Computed properties of Sb2CoFeO6 (R3)

Sb2CoFeO6 was built from Bi2MnFeO6 (R3; itself made from BiFeO3 by substitution) by replacing Bi by Sb, then replacing Mn by Co.

Structure relaxed by PBEsol in the program VASP. Also run on that structure: LDA+U (GPAW; U = 3.3 eV on Co 3d, U = 4.0 eV on Fe 3d, U = 3.9 eV on Mn 3d). Relaxed separately: the machine-learned potential PET-OMat-S.

Computing times, on virtual CPUs of a shared server
Method | k-points | One run
PBEsol (VASP) | 8×8×8 | not given
LDA+U (GPAW) | 8×8×8 | 7.2 min on 8 CPUs
PET-OMat-S | n/a | under 1 s on 1 CPU
One run is the wall time to compute the 10-atom cell from scratch, at fixed geometry with those k-points, plus any analysis of its bands, orbitals and charges, which differs between methods.

The spins were started parallel, and another order may lie lower.

The crystal is trigonal (R3). Its primitive cell in POSCAR format:
Sb2CoFeO6
1.0
2.7114 -1.5654 4.4837
0 3.1308 4.4837
-2.7114 -1.5654 4.4837
O Co Fe Sb
6 1 1 2
Direct
0.0261 0.9094 0.4243
0.9094 0.4243 0.0261
0.4243 0.0261 0.9094
0.5192 0.9361 0.3927
0.9361 0.3927 0.5192
0.3927 0.5192 0.9361
0.2112 0.2112 0.2112
0.7248 0.7248 0.7248
0.5082 0.5082 0.5082
0.0018 0.0018 0.0018

Fe has 6 O at 1.92 to 2.13 Å; Co has 6 O at 1.91 to 1.92 Å; Sb has 3 O at 2.12 to 2.16 Å.

Band gap (eV): PBEsol gives 0.18
Formation energy (eV/atom): PBEsol gives −1.200
Spin moment per atom (μB): PBEsol gives 0.50, LDA+U gives 0.89
Volume per atom (Å³): PBEsol gives 11.42, PET-OMat-S gives 12.27
Bulk modulus (GPa): PET-OMat-S gives 78

The PBEsol gap is so narrow that the bands may be crossed or inverted. In Quantum ESPRESSO, PBEsol gives a band gap of 0.29 eV.

At 0 K, PET-OMat-S finds no imaginary vibration in a supercell of 80 atoms.